Relaxed structures: WMo3S8

A uniaxial stress strained a sheet of WMo3S8 along a shortest lattice vector. Positive strain is tensile. The atoms and the rest of the lattice relaxed, so that the only stress is the imposed one.

A sheet of WMo3S8, relaxed in r2SCAN (VASP):
12
Lattice="3.1835 0 0 0 11.029 0 0 0 16.1346" pbc="T T F"
S 1.592 0.919 6.511
S 0 3.671 6.513
S 1.592 6.437 6.514
S 0 9.193 6.514
Mo 0 0 8.067
W 1.592 2.749 8.067
Mo 0 5.52 8.067
Mo 1.592 8.274 8.067
S 1.592 0.919 9.623
S 0 3.671 9.621
S 1.592 6.437 9.62
S 0 9.193 9.62

A sheet of WMo3S8, relaxed in PBEsol (GPAW):
12
Lattice="3.1417 0 0 0 10.8831 0 0 0 16.1346" pbc="T T F"
S 1.571 0.903 6.504
S 0 3.627 6.504
S 1.571 6.352 6.508
S 0 9.07 6.507
W 1.571 2.714 8.067
Mo 0 5.448 8.067
Mo 1.571 8.164 8.067
Mo 0 10.881 8.067
S 1.571 0.903 9.631
S 0 3.627 9.631
S 1.571 6.352 9.627
S 0 9.07 9.627

A sheet of WMo3S8, +1.5% uniaxial strain along a shortest lattice vector, relaxed in r2SCAN (VASP):
12
Lattice="3.2314 0 0 0 10.9869 0 0 0 16.1346" pbc="T T F"
S 1.616 0.914 6.517
S 0 3.655 6.519
S 1.616 6.41 6.52
S 0 9.156 6.52
Mo 0 0.003 8.067
W 1.616 2.742 8.067
Mo 0 5.503 8.067
Mo 1.616 8.246 8.067
S 1.616 0.914 9.617
S 0 3.655 9.615
S 1.616 6.41 9.615
S 0 9.156 9.615

A sheet of WMo3S8, +1.5% uniaxial strain along a shortest lattice vector, relaxed in PBEsol (GPAW):
12
Lattice="3.1889 0 0 0 10.8458 0 0 0 16.1346" pbc="T T F"
S 1.594 0.899 6.51
S 0 3.612 6.51
S 1.594 6.328 6.514
S 0 9.037 6.513
Mo 0 0.002 8.067
W 1.594 2.709 8.067
Mo 0 5.434 8.067
Mo 1.594 8.14 8.067
S 1.594 0.899 9.624
S 0 3.612 9.624
S 1.594 6.328 9.62
S 0 9.037 9.621

A sheet of WMo3S8, +3% uniaxial strain along a shortest lattice vector, relaxed in r2SCAN (VASP):
12
Lattice="3.2792 0 0 0 10.9434 0 0 0 16.1346" pbc="T T F"
S 1.64 0.909 6.523
S 0 3.639 6.525
S 1.64 6.383 6.525
S 0 9.117 6.525
Mo 0 0.006 8.067
W 1.64 2.736 8.067
Mo 0 5.485 8.067
Mo 1.64 8.217 8.067
S 1.64 0.909 9.611
S 0 3.639 9.609
S 1.64 6.383 9.609
S 0 9.117 9.609

A sheet of WMo3S8, +3% uniaxial strain along a shortest lattice vector, relaxed in PBEsol (GPAW):
12
Lattice="3.236 0 0 0 10.806 0 0 0 16.1346" pbc="T T F"
S 1.618 0.893 6.517
S 0 3.597 6.517
S 1.618 6.303 6.52
S 0 9.001 6.52
Mo 0 0.005 8.067
W 1.618 2.704 8.067
Mo 0 5.418 8.067
Mo 1.618 8.114 8.067
S 1.618 0.893 9.617
S 0 3.597 9.617
S 1.618 6.303 9.614
S 0 9.001 9.615

A sheet of WMo3S8, +4.5% uniaxial strain along a shortest lattice vector, relaxed in r2SCAN (VASP):
12
Lattice="3.3269 0 0 0 10.8979 0 0 0 16.1346" pbc="T T F"
S 1.663 0.904 6.529
S 0 3.622 6.531
S 1.663 6.355 6.53
S 0 9.077 6.531
Mo 0 0.009 8.067
W 1.663 2.729 8.067
Mo 0 5.467 8.067
Mo 1.663 8.186 8.067
S 1.663 0.904 9.606
S 0 3.622 9.603
S 1.663 6.355 9.604
S 0 9.077 9.604

A sheet of WMo3S8, +4.5% uniaxial strain along a shortest lattice vector, relaxed in PBEsol (GPAW):
12
Lattice="3.2831 0 0 0 10.7636 0 0 0 16.1346" pbc="T T F"
S 1.642 0.888 6.523
S 0 3.581 6.523
S 1.642 6.276 6.526
S 0 8.963 6.526
Mo 0 0.009 8.067
W 1.642 2.698 8.067
Mo 0 5.402 8.067
Mo 1.642 8.087 8.067
S 1.642 0.888 9.611
S 0 3.581 9.611
S 1.642 6.276 9.608
S 0 8.963 9.608

A sheet of WMo3S8, +4.5% uniaxial strain along a shortest lattice vector, other dimensions held, relaxed in r2SCAN (VASP):
12
Lattice="3.3269 0 0 0 11.0295 0 0 0 16.1346" pbc="T T F"
S 1.663 0.917 6.534
S 0 3.665 6.537
S 1.663 6.433 6.536
S 0 9.189 6.536
Mo 0 0.008 8.067
W 1.663 2.758 8.067
Mo 0 5.53 8.067
Mo 1.663 8.282 8.067
S 1.663 0.917 9.6
S 0 3.665 9.598
S 1.663 6.433 9.598
S 0 9.189 9.598

A sheet of WMo3S8, +4.5% uniaxial strain along a shortest lattice vector, other dimensions held, relaxed in PBEsol (GPAW):
12
Lattice="3.2831 0 0 0 10.8833 0 0 0 16.1346" pbc="T T F"
S 1.642 0.9 6.529
S 0 3.621 6.529
S 1.642 6.347 6.531
S 0 9.065 6.531
Mo 0 0.007 8.067
W 1.642 2.725 8.067
Mo 0 5.459 8.067
Mo 1.642 8.174 8.067
S 1.642 0.9 9.606
S 0 3.621 9.605
S 1.642 6.347 9.603
S 0 9.065 9.603
